Relaxed structures: Co2HfSi2

In Co2HfSi2, one Co atom in 10 was replaced by Ga, Ge or As. All runs used one cell of 25 atoms, in which the atoms and the lattice relaxed.

Ga substituting for Co in Co2HfSi2 (I4/mmm), 1 in 10, relaxed in r2SCAN (our DFT code):
{"group": "I-4", "cell": {"a": 8.289, "c": 9.672}, "sites": [["Co", "2c", 0, 0.5, 0.25], ["Co", "8g", 0.0975, 0.2043, 0.7532], ["Co", "8g", 0.1009, 0.2002, 0.2469], ["Ga", "2d", 0, 0.5, 0.75], ["Hf", "2b", 0, 0, 0.5], ["Hf", "8g", 0.0981, 0.699, 0.005], ["Si", "4e", 0, 0, 0.1216], ["Si", "8g", 0.0999, 0.7035, 0.3741], ["Si", "8g", 0.1047, 0.7121, 0.6127]]}

Ga substituting for Co in Co2HfSi2 (I4/mmm), 1 in 10, relaxed in PBEsol (our DFT code):
{"group": "I-4", "cell": {"a": 8.268, "c": 9.652}, "sites": [["Co", "2c", 0, 0.5, 0.25], ["Co", "8g", 0.0971, 0.2047, 0.7533], ["Co", "8g", 0.101, 0.2002, 0.2466], ["Ga", "2d", 0, 0.5, 0.75], ["Hf", "2b", 0, 0, 0.5], ["Hf", "8g", 0.0981, 0.6991, 0.005], ["Si", "4e", 0, 0, 0.1214], ["Si", "8g", 0.0997, 0.7038, 0.3741], ["Si", "8g", 0.1049, 0.7124, 0.6123]]}

Ga substituting for Co in Co2HfSi2 (I4/mmm), 1 in 10, relaxed in BEEF-vdW (VASP):
{"group": "I-4", "cell": {"a": 8.351, "c": 9.741}, "sites": [["Co", "2c", 0, 0.5, 0.25], ["Co", "8g", 0.097, 0.2049, 0.7532], ["Co", "8g", 0.1009, 0.2, 0.2469], ["Ga", "2d", 0, 0.5, 0.75], ["Hf", "2b", 0, 0, 0.5], ["Hf", "8g", 0.0982, 0.6993, 0.0053], ["Si", "4e", 0, 0, 0.1203], ["Si", "8g", 0.0999, 0.7036, 0.375], ["Si", "8g", 0.1047, 0.7121, 0.6111]]}

Ga substituting for Co in Co2HfSi2 (I4/mmm), 1 in 10, relaxed in r2SCAN+rVV10 (our DFT code):
{"group": "I-4", "cell": {"a": 8.269, "c": 9.654}, "sites": [["Co", "2c", 0, 0.5, 0.25], ["Co", "8g", 0.0975, 0.2043, 0.7532], ["Co", "8g", 0.1009, 0.2001, 0.2469], ["Ga", "2d", 0, 0.5, 0.75], ["Hf", "2b", 0, 0, 0.5], ["Hf", "8g", 0.098, 0.6989, 0.0048], ["Si", "4e", 0, 0, 0.1215], ["Si", "8g", 0.0998, 0.7035, 0.3743], ["Si", "8g", 0.1047, 0.7121, 0.6127]]}

Ga substituting for Co in Co2HfSi2 (I4/mmm), 1 in 10, relaxed in HSE06 (our DFT code):
{"group": "I-4", "cell": {"a": 8.276, "c": 9.639}, "sites": [["Co", "2c", 0, 0.5, 0.25], ["Co", "8g", 0.0984, 0.2039, 0.7532], ["Co", "8g", 0.1012, 0.2, 0.2468], ["Ga", "2d", 0, 0.5, 0.75], ["Hf", "2b", 0, 0, 0.5], ["Hf", "8g", 0.0981, 0.6991, 0.0052], ["Si", "4e", 0, 0, 0.1229], ["Si", "8g", 0.0996, 0.7033, 0.3731], ["Si", "8g", 0.1047, 0.7131, 0.6132]]}

Ga substituting for Co in Co2HfSi2 (I4/mmm), 1 in 10, relaxed in HISS (our DFT code):
{"group": "I-4", "cell": {"a": 8.25, "c": 9.554}, "sites": [["Co", "2c", 0, 0.5, 0.25], ["Co", "8g", 0.0987, 0.2038, 0.7531], ["Co", "8g", 0.1012, 0.1999, 0.247], ["Ga", "2d", 0, 0.5, 0.75], ["Hf", "2b", 0, 0, 0.5], ["Hf", "8g", 0.098, 0.6993, 0.0054], ["Si", "4e", 0, 0, 0.1236], ["Si", "8g", 0.0997, 0.7032, 0.3724], ["Si", "8g", 0.1047, 0.7131, 0.6138]]}

Ge substituting for Co in Co2HfSi2 (I4/mmm), 1 in 10, relaxed in r2SCAN (our DFT code):
{"group": "I-4", "cell": {"a": 8.271, "c": 9.711}, "sites": [["Co", "2c", 0, 0.5, 0.25], ["Co", "8g", 0.0966, 0.2068, 0.7531], ["Co", "8g", 0.1009, 0.1996, 0.247], ["Ge", "2d", 0, 0.5, 0.75], ["Hf", "2b", 0, 0, 0.5], ["Hf", "8g", 0.0973, 0.6985, 0.0054], ["Si", "4e", 0, 0, 0.1212], ["Si", "8g", 0.1002, 0.7036, 0.3735], ["Si", "8g", 0.1056, 0.7135, 0.6109]]}

Ge substituting for Co in Co2HfSi2 (I4/mmm), 1 in 10, relaxed in PBEsol (our DFT code):
{"group": "I-4", "cell": {"a": 8.253, "c": 9.687}, "sites": [["Co", "2c", 0, 0.5, 0.25], ["Co", "8g", 0.0962, 0.207, 0.7533], ["Co", "8g", 0.1011, 0.1997, 0.2465], ["Ge", "2d", 0, 0.5, 0.75], ["Hf", "2b", 0, 0, 0.5], ["Hf", "8g", 0.0973, 0.6986, 0.0052], ["Si", "4e", 0, 0, 0.1211], ["Si", "8g", 0.0999, 0.7041, 0.3734], ["Si", "8g", 0.1058, 0.714, 0.6105]]}

Ge substituting for Co in Co2HfSi2 (I4/mmm), 1 in 10, relaxed in BEEF-vdW (VASP):
{"group": "I-4", "cell": {"a": 8.335, "c": 9.774}, "sites": [["Co", "2c", 0, 0.5, 0.25], ["Co", "8g", 0.0962, 0.2072, 0.7531], ["Co", "8g", 0.101, 0.1996, 0.2469], ["Ge", "2d", 0, 0.5, 0.75], ["Hf", "2b", 0, 0, 0.5], ["Hf", "8g", 0.0974, 0.6989, 0.0055], ["Si", "4e", 0, 0, 0.12], ["Si", "8g", 0.1001, 0.7038, 0.3744], ["Si", "8g", 0.1056, 0.7134, 0.6094]]}

Ge substituting for Co in Co2HfSi2 (I4/mmm), 1 in 10, relaxed in r2SCAN+rVV10 (our DFT code):
{"group": "I-4", "cell": {"a": 8.25, "c": 9.693}, "sites": [["Co", "2c", 0, 0.5, 0.25], ["Co", "8g", 0.0966, 0.2068, 0.7531], ["Co", "8g", 0.1009, 0.1995, 0.247], ["Ge", "2d", 0, 0.5, 0.75], ["Hf", "2b", 0, 0, 0.5], ["Hf", "8g", 0.0973, 0.6985, 0.0052], ["Si", "4e", 0, 0, 0.1211], ["Si", "8g", 0.1002, 0.7036, 0.3736], ["Si", "8g", 0.1056, 0.7135, 0.6108]]}

Ge substituting for Co in Co2HfSi2 (I4/mmm), 1 in 10, relaxed in HSE06 (our DFT code):
{"group": "I-4", "cell": {"a": 8.249, "c": 9.689}, "sites": [["Co", "2c", 0, 0.5, 0.25], ["Co", "8g", 0.0974, 0.2067, 0.7531], ["Co", "8g", 0.1011, 0.1992, 0.2472], ["Ge", "2d", 0, 0.5, 0.75], ["Hf", "2b", 0, 0, 0.5], ["Hf", "8g", 0.0972, 0.6983, 0.0054], ["Si", "4e", 0, 0, 0.1222], ["Si", "8g", 0.1001, 0.7032, 0.3724], ["Si", "8g", 0.1056, 0.7142, 0.6111]]}

Ge substituting for Co in Co2HfSi2 (I4/mmm), 1 in 10, relaxed in HISS (our DFT code):
{"group": "I-4", "cell": {"a": 8.216, "c": 9.614}, "sites": [["Co", "2c", 0, 0.5, 0.25], ["Co", "8g", 0.0977, 0.2066, 0.7529], ["Co", "8g", 0.1011, 0.1992, 0.2475], ["Ge", "2d", 0, 0.5, 0.75], ["Hf", "2b", 0, 0, 0.5], ["Hf", "8g", 0.0971, 0.6983, 0.0056], ["Si", "4e", 0, 0, 0.1229], ["Si", "8g", 0.1003, 0.703, 0.372], ["Si", "8g", 0.1056, 0.7142, 0.6116]]}

As substituting for Co in Co2HfSi2 (I4/mmm), 1 in 10, relaxed in r2SCAN (our DFT code):
{"group": "I-4", "cell": {"a": 8.279, "c": 9.718}, "sites": [["As", "2d", 0, 0.5, 0.75], ["Co", "2c", 0, 0.5, 0.25], ["Co", "8g", 0.0963, 0.2065, 0.7531], ["Co", "8g", 0.1015, 0.1997, 0.2466], ["Hf", "2b", 0, 0, 0.5], ["Hf", "8g", 0.0968, 0.6984, 0.0052], ["Si", "4e", 0, 0, 0.1211], ["Si", "8g", 0.0998, 0.7038, 0.3734], ["Si", "8g", 0.1069, 0.7155, 0.6103]]}

As substituting for Co in Co2HfSi2 (I4/mmm), 1 in 10, relaxed in PBEsol (our DFT code):
{"group": "I-4", "cell": {"a": 8.269, "c": 9.679}, "sites": [["As", "2d", 0, 0.5, 0.75], ["Co", "2c", 0, 0.5, 0.25], ["Co", "8g", 0.0963, 0.2061, 0.7533], ["Co", "8g", 0.1017, 0.2, 0.2458], ["Hf", "2b", 0, 0, 0.5], ["Hf", "8g", 0.0968, 0.6986, 0.0047], ["Si", "4e", 0, 0, 0.121], ["Si", "8g", 0.0991, 0.7041, 0.3733], ["Si", "8g", 0.1072, 0.7161, 0.6105]]}

As substituting for Co in Co2HfSi2 (I4/mmm), 1 in 10, relaxed in BEEF-vdW (VASP):
{"group": "I-4", "cell": {"a": 8.358, "c": 9.761}, "sites": [["As", "2d", 0, 0.5, 0.75], ["Co", "2c", 0, 0.5, 0.25], ["Co", "8g", 0.0963, 0.2058, 0.7532], ["Co", "8g", 0.1017, 0.2001, 0.246], ["Hf", "2b", 0, 0, 0.5], ["Hf", "8g", 0.097, 0.6989, 0.0051], ["Si", "4e", 0, 0, 0.12], ["Si", "8g", 0.0992, 0.7039, 0.3744], ["Si", "8g", 0.107, 0.7157, 0.6095]]}

As substituting for Co in Co2HfSi2 (I4/mmm), 1 in 10, relaxed in r2SCAN+rVV10 (our DFT code):
{"group": "I-4", "cell": {"a": 8.255, "c": 9.705}, "sites": [["As", "2d", 0, 0.5, 0.75], ["Co", "2c", 0, 0.5, 0.25], ["Co", "8g", 0.0963, 0.2068, 0.7531], ["Co", "8g", 0.1014, 0.1996, 0.2466], ["Hf", "2b", 0, 0, 0.5], ["Hf", "8g", 0.0968, 0.6982, 0.0051], ["Si", "4e", 0, 0, 0.1209], ["Si", "8g", 0.0999, 0.7038, 0.3734], ["Si", "8g", 0.1069, 0.7154, 0.61]]}

As substituting for Co in Co2HfSi2 (I4/mmm), 1 in 10, relaxed in HSE06 (our DFT code):
{"group": "I-4", "cell": {"a": 8.227, "c": 9.746}, "sites": [["As", "2d", 0, 0.5, 0.75], ["Co", "2c", 0, 0.5, 0.25], ["Co", "8g", 0.0964, 0.209, 0.7533], ["Co", "8g", 0.1011, 0.1985, 0.2477], ["Hf", "2b", 0, 0, 0.5], ["Hf", "8g", 0.0964, 0.6971, 0.0056], ["Si", "4e", 0, 0, 0.1218], ["Si", "8g", 0.1009, 0.7034, 0.3717], ["Si", "8g", 0.1069, 0.716, 0.6087]]}

As substituting for Co in Co2HfSi2 (I4/mmm), 1 in 10, relaxed in HISS (our DFT code):
{"group": "I-4", "cell": {"a": 8.191, "c": 9.681}, "sites": [["As", "2d", 0, 0.5, 0.75], ["Co", "2c", 0, 0.5, 0.25], ["Co", "8g", 0.0965, 0.2093, 0.7533], ["Co", "8g", 0.101, 0.1981, 0.2483], ["Hf", "2b", 0, 0, 0.5], ["Hf", "8g", 0.0964, 0.697, 0.0063], ["Si", "4e", 0, 0, 0.1224], ["Si", "8g", 0.1014, 0.7032, 0.371], ["Si", "8g", 0.1067, 0.716, 0.6087]]}
